Computed properties of TiCrC2 (Fd-3m)

This crystal was derived from TiCrC2 (R-3m; itself made from TiN by substitution) by rearranging the Ti and Cr atoms into a pattern of space group Fd-3m.

How was it computed?
The geometry is from PBE (GPAW, 550 eV cutoff) under symmetry constraints. Single-point runs followed with r2SCAN (GPAW). Values from the machine-learned potential SevenNet-0 follow a separate relaxation.

Computing times, on virtual CPUs of a shared server
Method | k-points | One run
PBE (GPAW) | 8×8×8 | 35 min on 8 CPUs
r2SCAN (GPAW) | 8×8×8 | 54 min on 8 CPUs
SevenNet-0 | n/a | under 1 s on 1 CPU
One run is the wall time to compute the 16-atom cell from scratch, at fixed geometry with those k-points, plus any analysis of its bands, orbitals and charges, which differs between methods.

The density of states is a broadened average over interpolated bands, and can be 20% or more from the value at the Fermi level itself. The formation energy's elemental references include diamond-cubic C. The spins were started parallel, and another order may lie lower.

What does the calculation predict?
Property | PBE | SevenNet-0 | r2SCAN
Formation energy (eV/atom) | −0.391 | −0.443 | n/a
Spin moment per atom (μB) | 0.22 | n/a | 0.42
Volume per atom (Å³) | 9.28 | 9.22 | n/a
Bulk modulus (GPa) | n/a | 270 | n/a
Density of states within 0.4 eV of E_F (states/eV per atom) | 0.61 | n/a | 0.41

It has no band gap in PBE, and the states at the Fermi level are mainly Cr d. Local-orbital LDA in the program CP2K has no result, as it failed a test of convergence.

What is known of its stability?
At 0 K, SevenNet-0 finds it unstable, with imaginary vibration at the zone centre (down to 101i cm⁻¹). In PBE another ordering, of space group R-3m, lies 5 meV/atom lower.

Where are the atoms?
The crystal is cubic, Fd-3m (No. 227, origin choice 1), with a = 8.406 Å. Its sites are C 32e (0.129, 0.129, 0.371); Ti 16d (0.125, 0.125, 0.625); Cr 16c (0.125, 0.125, 0.125).